Relaxed structures: ZrTiPt2Si2

Biaxial strain was applied to ZrTiPt2Si2 in the (001) plane. Positive strain is tensile. The atoms and the rest of the lattice relaxed, so that the only stress is the imposed one.

ZrTiPt2Si2 (P-4m2), relaxed in LAK (VASP):
{"group": "P-4m2", "cell": {"a": 4.262, "c": 6.035}, "sites": [["Pt", "2g", 0, 0.5, 0.763], ["Si", "1a", 0, 0, 0], ["Si", "1c", 0.5, 0.5, 0.5], ["Ti", "1b", 0.5, 0.5, 0], ["Zr", "1d", 0, 0, 0.5]]}

ZrTiPt2Si2 (P-4m2), relaxed in sX-LDA (VASP):
{"group": "P-4m2", "cell": {"a": 4.179, "c": 5.917}, "sites": [["Pt", "2g", 0, 0.5, 0.7654], ["Si", "1a", 0, 0, 0], ["Si", "1c", 0.5, 0.5, 0.5], ["Ti", "1b", 0.5, 0.5, 0], ["Zr", "1d", 0, 0, 0.5]]}

ZrTiPt2Si2 (P-4m2), -1.5% biaxial strain in the (001) plane, relaxed in r2SCAN (VASP):
{"group": "P-4m2", "cell": {"a": 4.172, "c": 6.099}, "sites": [["Pt", "2g", 0, 0.5, 0.7626], ["Si", "1a", 0, 0, 0], ["Si", "1c", 0.5, 0.5, 0.5], ["Ti", "1b", 0.5, 0.5, 0], ["Zr", "1d", 0, 0, 0.5]]}

ZrTiPt2Si2 (P-4m2), -1.5% biaxial strain in the (001) plane, relaxed in PBEsol (Quantum ESPRESSO):
{"group": "P-4m2", "cell": {"a": 4.148, "c": 6.069}, "sites": [["Pt", "2g", 0, 0.5, 0.7626], ["Si", "1a", 0, 0, 0], ["Si", "1c", 0.5, 0.5, 0.5], ["Ti", "1b", 0.5, 0.5, 0], ["Zr", "1d", 0, 0, 0.5]]}

ZrTiPt2Si2 (P-4m2), -1.5% biaxial strain in the (001) plane, relaxed in LDA (GPAW):
{"group": "P-4m2", "cell": {"a": 4.12, "c": 6.029}, "sites": [["Pt", "2g", 0, 0.5, 0.762], ["Si", "1a", 0, 0, 0], ["Si", "1c", 0.5, 0.5, 0.5], ["Ti", "1b", 0.5, 0.5, 0], ["Zr", "1d", 0, 0, 0.5]]}

ZrTiPt2Si2 (P-4m2), -1.5% biaxial strain in the (001) plane, relaxed in LAK (VASP):
{"group": "P-4m2", "cell": {"a": 4.198, "c": 6.137}, "sites": [["Pt", "2g", 0, 0.5, 0.7631], ["Si", "1a", 0, 0, 0], ["Si", "1c", 0.5, 0.5, 0.5], ["Ti", "1b", 0.5, 0.5, 0], ["Zr", "1d", 0, 0, 0.5]]}

ZrTiPt2Si2 (P-4m2), -1.5% biaxial strain in the (001) plane, relaxed in sX-LDA (VASP):
{"group": "P-4m2", "cell": {"a": 4.116, "c": 6.026}, "sites": [["Pt", "2g", 0, 0.5, 0.7653], ["Si", "1a", 0, 0, 0], ["Si", "1c", 0.5, 0.5, 0.5], ["Ti", "1b", 0.5, 0.5, 0], ["Zr", "1d", 0, 0, 0.5]]}

ZrTiPt2Si2 (P-4m2), -3% biaxial strain in the (001) plane, relaxed in r2SCAN (VASP):
{"group": "P-4m2", "cell": {"a": 4.109, "c": 6.209}, "sites": [["Pt", "2g", 0, 0.5, 0.7627], ["Si", "1a", 0, 0, 0], ["Si", "1c", 0.5, 0.5, 0.5], ["Ti", "1b", 0.5, 0.5, 0], ["Zr", "1d", 0, 0, 0.5]]}

ZrTiPt2Si2 (P-4m2), -3% biaxial strain in the (001) plane, relaxed in PBEsol (Quantum ESPRESSO):
{"group": "P-4m2", "cell": {"a": 4.084, "c": 6.183}, "sites": [["Pt", "2g", 0, 0.5, 0.7626], ["Si", "1a", 0, 0, 0], ["Si", "1c", 0.5, 0.5, 0.5], ["Ti", "1b", 0.5, 0.5, 0], ["Zr", "1d", 0, 0, 0.5]]}

ZrTiPt2Si2 (P-4m2), -3% biaxial strain in the (001) plane, relaxed in LDA (GPAW):
{"group": "P-4m2", "cell": {"a": 4.057, "c": 6.143}, "sites": [["Pt", "2g", 0, 0.5, 0.762], ["Si", "1a", 0, 0, 0], ["Si", "1c", 0.5, 0.5, 0.5], ["Ti", "1b", 0.5, 0.5, 0], ["Zr", "1d", 0, 0, 0.5]]}

ZrTiPt2Si2 (P-4m2), -3% biaxial strain in the (001) plane, relaxed in LAK (VASP):
{"group": "P-4m2", "cell": {"a": 4.134, "c": 6.246}, "sites": [["Pt", "2g", 0, 0.5, 0.7631], ["Si", "1a", 0, 0, 0], ["Si", "1c", 0.5, 0.5, 0.5], ["Ti", "1b", 0.5, 0.5, 0], ["Zr", "1d", 0, 0, 0.5]]}

ZrTiPt2Si2 (P-4m2), -3% biaxial strain in the (001) plane, relaxed in sX-LDA (VASP):
{"group": "P-4m2", "cell": {"a": 4.054, "c": 6.142}, "sites": [["Pt", "2g", 0, 0.5, 0.7653], ["Si", "1a", 0, 0, 0], ["Si", "1c", 0.5, 0.5, 0.5], ["Ti", "1b", 0.5, 0.5, 0], ["Zr", "1d", 0, 0, 0.5]]}

ZrTiPt2Si2 (P-4m2), -4.5% biaxial strain in the (001) plane, relaxed in r2SCAN (VASP):
{"group": "P-4m2", "cell": {"a": 4.045, "c": 6.327}, "sites": [["Pt", "2g", 0, 0.5, 0.7628], ["Si", "1a", 0, 0, 0], ["Si", "1c", 0.5, 0.5, 0.5], ["Ti", "1b", 0.5, 0.5, 0], ["Zr", "1d", 0, 0, 0.5]]}

ZrTiPt2Si2 (P-4m2), -4.5% biaxial strain in the (001) plane, relaxed in PBEsol (Quantum ESPRESSO):
{"group": "P-4m2", "cell": {"a": 4.021, "c": 6.303}, "sites": [["Pt", "2g", 0, 0.5, 0.7627], ["Si", "1a", 0, 0, 0], ["Si", "1c", 0.5, 0.5, 0.5], ["Ti", "1b", 0.5, 0.5, 0], ["Zr", "1d", 0, 0, 0.5]]}

ZrTiPt2Si2 (P-4m2), -4.5% biaxial strain in the (001) plane, relaxed in LDA (GPAW):
{"group": "P-4m2", "cell": {"a": 3.995, "c": 6.264}, "sites": [["Pt", "2g", 0, 0.5, 0.7621], ["Si", "1a", 0, 0, 0], ["Si", "1c", 0.5, 0.5, 0.5], ["Ti", "1b", 0.5, 0.5, 0], ["Zr", "1d", 0, 0, 0.5]]}

ZrTiPt2Si2 (P-4m2), -4.5% biaxial strain in the (001) plane, relaxed in LAK (VASP):
{"group": "P-4m2", "cell": {"a": 4.07, "c": 6.361}, "sites": [["Pt", "2g", 0, 0.5, 0.7632], ["Si", "1a", 0, 0, 0], ["Si", "1c", 0.5, 0.5, 0.5], ["Ti", "1b", 0.5, 0.5, 0], ["Zr", "1d", 0, 0, 0.5]]}

ZrTiPt2Si2 (P-4m2), -4.5% biaxial strain in the (001) plane, relaxed in sX-LDA (VASP):
{"group": "P-4m2", "cell": {"a": 3.991, "c": 6.266}, "sites": [["Pt", "2g", 0, 0.5, 0.7653], ["Si", "1a", 0, 0, 0], ["Si", "1c", 0.5, 0.5, 0.5], ["Ti", "1b", 0.5, 0.5, 0], ["Zr", "1d", 0, 0, 0.5]]}

ZrTiPt2Si2 (P-4m2), -4.5% biaxial strain in the (001) plane, other dimensions held, relaxed in r2SCAN (VASP):
{"group": "P-4m2", "cell": {"a": 4.045, "c": 5.997}, "sites": [["Pt", "2g", 0, 0.5, 0.7629], ["Si", "1a", 0, 0, 0], ["Si", "1c", 0.5, 0.5, 0.5], ["Ti", "1b", 0.5, 0.5, 0], ["Zr", "1d", 0, 0, 0.5]]}

ZrTiPt2Si2 (P-4m2), -4.5% biaxial strain in the (001) plane, other dimensions held, relaxed in PBEsol (Quantum ESPRESSO):
{"group": "P-4m2", "cell": {"a": 4.021, "c": 5.964}, "sites": [["Pt", "2g", 0, 0.5, 0.7629], ["Si", "1a", 0, 0, 0], ["Si", "1c", 0.5, 0.5, 0.5], ["Ti", "1b", 0.5, 0.5, 0], ["Zr", "1d", 0, 0, 0.5]]}

ZrTiPt2Si2 (P-4m2), -4.5% biaxial strain in the (001) plane, other dimensions held, relaxed in LDA (GPAW):
{"group": "P-4m2", "cell": {"a": 3.995, "c": 5.924}, "sites": [["Pt", "2g", 0, 0.5, 0.7622], ["Si", "1a", 0, 0, 0], ["Si", "1c", 0.5, 0.5, 0.5], ["Ti", "1b", 0.5, 0.5, 0], ["Zr", "1d", 0, 0, 0.5]]}

ZrTiPt2Si2 (P-4m2), -4.5% biaxial strain in the (001) plane, other dimensions held, relaxed in LAK (VASP):
{"group": "P-4m2", "cell": {"a": 4.07, "c": 6.034}, "sites": [["Pt", "2g", 0, 0.5, 0.763], ["Si", "1a", 0, 0, 0], ["Si", "1c", 0.5, 0.5, 0.5], ["Ti", "1b", 0.5, 0.5, 0], ["Zr", "1d", 0, 0, 0.5]]}

ZrTiPt2Si2 (P-4m2), -4.5% biaxial strain in the (001) plane, other dimensions held, relaxed in sX-LDA (VASP):
{"group": "P-4m2", "cell": {"a": 3.991, "c": 5.917}, "sites": [["Pt", "2g", 0, 0.5, 0.7651], ["Si", "1a", 0, 0, 0], ["Si", "1c", 0.5, 0.5, 0.5], ["Ti", "1b", 0.5, 0.5, 0], ["Zr", "1d", 0, 0, 0.5]]}
